Relaxed structures: AgCuSnTe3

In AgCuSnTe3, every Ag atom was replaced by Li, Au or Tl. Each began in the structure of AgCuSnTe3, and the atoms and the lattice relaxed within its symmetry.

AgCuSnTe3 (P21/m), relaxed in SOGGA (VASP):
{"group": "P2_1/m", "cell": {"a": 8.145, "b": 4.272, "c": 8.569, "beta": 91.83}, "sites": [["Ag", "2e", 0.1358, 0.25, 0.67], ["Cu", "2e", 0.4216, 0.75, 0.9861], ["Sn", "2e", 0.3641, 0.75, 0.3113], ["Te", "2e", 0.0966, 0.25, 0.339], ["Te", "2e", 0.2446, 0.25, 0.9917], ["Te", "2e", 0.3738, 0.75, 0.6663]]}

AgCuSnTe3 (P21/m), relaxed in OFR2 (VASP):
{"group": "P2_1/m", "cell": {"a": 8.26, "b": 4.286, "c": 8.693, "beta": 92.87}, "sites": [["Ag", "2e", 0.138, 0.25, 0.6676], ["Cu", "2e", 0.4206, 0.75, 0.9916], ["Sn", "2e", 0.361, 0.75, 0.3188], ["Te", "2e", 0.0975, 0.25, 0.3385], ["Te", "2e", 0.2477, 0.25, 0.9891], ["Te", "2e", 0.3789, 0.75, 0.6648]]}

LiCuSnTe3 (P21/m), relaxed in SOGGA (VASP):
{"group": "P2_1/m", "cell": {"a": 8.317, "b": 4.337, "c": 8.53, "beta": 96.87}, "sites": [["Cu", "2e", 0.4242, 0.25, 0.0149], ["Li", "2e", 0.1262, 0.75, 0.3025], ["Sn", "2e", 0.3817, 0.25, 0.6773], ["Te", "2e", 0.1012, 0.75, 0.6544], ["Te", "2e", 0.2521, 0.75, 0.977], ["Te", "2e", 0.3594, 0.25, 0.3194]]}

AuCuSnTe3 (P21/m), relaxed in SOGGA (VASP):
{"group": "P2_1/m", "cell": {"a": 8.102, "b": 4.27, "c": 8.579, "beta": 94.79}, "sites": [["Au", "2e", 0.1431, 0.25, 0.663], ["Cu", "2e", 0.4215, 0.75, 0.9844], ["Sn", "2e", 0.3564, 0.75, 0.3038], ["Te", "2e", 0.0917, 0.25, 0.3434], ["Te", "2e", 0.2418, 0.25, 0.9801], ["Te", "2e", 0.3813, 0.75, 0.6607]]}

TlCuSnTe3 (P21/m), relaxed in SOGGA (VASP):
{"group": "P2_1/m", "cell": {"a": 8.655, "b": 4.451, "c": 8.81, "beta": 96.9}, "sites": [["Cu", "2e", 0.0328, 0.75, 0.5738], ["Sn", "2e", 0.3001, 0.25, 0.388], ["Te", "2e", 0.0281, 0.25, 0.7275], ["Te", "2e", 0.2561, 0.75, 0.138], ["Te", "2e", 0.3514, 0.75, 0.6345], ["Tl", "2e", 0.3763, 0.25, 0.8992]]}

TlCuSnTe3 (P21/m), relaxed in r2SCAN (VASP):
{"group": "P2_1/m", "cell": {"a": 8.912, "b": 4.545, "c": 9.15, "beta": 96.2}, "sites": [["Cu", "2e", 0.0294, 0.75, 0.5738], ["Sn", "2e", 0.3127, 0.25, 0.3874], ["Te", "2e", 0.0225, 0.25, 0.7193], ["Te", "2e", 0.2495, 0.75, 0.1488], ["Te", "2e", 0.3531, 0.75, 0.6336], ["Tl", "2e", 0.3707, 0.25, 0.8938]]}

AuCuSnTe3 (P21/m), held on the lattice of AgCuSnTe3, relaxed in PBEsol (VASP):
{"group": "P2_1/m", "cell": {"a": 8.218, "b": 4.289, "c": 8.629, "beta": 91.82}, "sites": [["Au", "2e", 0.1391, 0.25, 0.6676], ["Cu", "2e", 0.4214, 0.75, 0.987], ["Sn", "2e", 0.3625, 0.75, 0.3095], ["Te", "2e", 0.096, 0.25, 0.3448], ["Te", "2e", 0.2436, 0.25, 0.9842], ["Te", "2e", 0.3761, 0.75, 0.6632]]}

AuCuSnTe3 (P21/m), held on the lattice of AgCuSnTe3, relaxed in SOGGA (VASP):
{"group": "P2_1/m", "cell": {"a": 8.142, "b": 4.273, "c": 8.567, "beta": 91.78}, "sites": [["Au", "2e", 0.1388, 0.25, 0.6676], ["Cu", "2e", 0.4219, 0.75, 0.9848], ["Sn", "2e", 0.3626, 0.75, 0.3061], ["Te", "2e", 0.096, 0.25, 0.3447], ["Te", "2e", 0.242, 0.25, 0.9842], ["Te", "2e", 0.3757, 0.75, 0.6625]]}
